Trigonal W2Pt5Ge3Si5 from first principles

This crystal was modelled from Co2Pt5Ni3Si5 (R3m; itself made from NiSi2 by substitution) by replacing Ni by Ge, then replacing Co by W.

PBEsol: plane-wave DFT (our DFT code), gave the structure

Computing times, on virtual CPUs of a shared AMD EPYC server
Method | k-points | One run
PBEsol (our DFT code) | 10×10×10 | 2.8 min on 2 CPUs
One run is the wall time to compute the 15-atom cell from scratch, at fixed geometry with those k-points, plus any analysis of its bands, orbitals and charges, which differs between methods.

An atom moved by 0.8 Å as the cell relaxed, so its bonds may not be those that it was built with. The cell's proportions changed by 68% as it relaxed. A machine-learned potential finds that this structure, once disturbed, distorts and gains at least 113 meV per atom. The density of states is a broadened average over interpolated bands, and can be 20% or more from the value at the Fermi level itself.

The crystal is trigonal (R3m). Its primitive cell in extended XYZ format, in Å:
15
Lattice="-3.0024 0 0 1.5012 -2.6002 0 1.5012 0.8667 29.3973" pbc="T T T"
Si -1.501 -0.867 2.114
Si -1.501 -0.867 9.87
Si 0 0 13.598
Si 0 -1.733 15.429
Si 0 -1.733 25.572
W 0 -1.733 11.75
W 1.501 -0.867 23.642
Ge 0 0 0.036
Ge -1.501 -0.867 5.985
Ge 0 0 17.541
Pt 0 0 3.824
Pt 0 -1.733 8.171
Pt 1.501 -0.867 19.339
Pt 0 0 21.603
Pt 1.501 -0.867 27.307

Method | Formation energy (eV/atom) | Volume per atom (Å³) | Density of states within 0.4 eV of E_F (states/eV per atom)
PBEsol | −0.063 | 15.30 | 0.57

It has no band gap in PBEsol. GAM in the program VASP has no result, as it relaxes the crystal to another structure. r2SCAN in our DFT code has no result, as it relaxes the crystal to another structure.